Relaxed structures: Ti2SO

Films of Ti2SO with (010) faces were cut to different thicknesses. Each has the bulk's composition, and bare surfaces. Indices refer to the conventional cell of the ordered crystal (Imm2). On the hexagonal axes of the simpler crystal in which O and S aren't told apart, (010) is of the type {0001}. The in-plane lattice was held at the bulk's, and all atoms relaxed.

The (010) surface of Ti2SO (Imm2), 6.1 Å film, relaxed in PBEsol (GPAW):
8
Lattice="5.3319 0 0 0 2.9884 0 0 0 18.854" pbc="T T F"
Ti 5.215 1.494 7.184
S 2.919 1.494 7.573
O 0.407 0 8.344
Ti 3.9 0 9.306
Ti 1.234 1.494 9.548
O 3.073 1.494 10.51
S 0.253 0 11.281
Ti 2.549 0 11.67

The (010) surface of Ti2SO (Imm2), 9.2 Å film, relaxed in PBEsol (GPAW):
12
Lattice="5.3319 0 0 0 2.9884 0 0 0 21.9044" pbc="T T F"
Ti 5.027 1.494 7.197
S 2.81 1.494 7.648
O 0.276 0 8.272
Ti 3.739 0 9.399
Ti 1.251 1.494 9.439
S 0.229 0 10.952
O 2.888 1.494 10.952
Ti 3.739 0 12.506
Ti 1.251 1.494 12.466
O 0.276 0 13.633
S 2.81 1.494 14.256
Ti 5.027 1.494 14.707
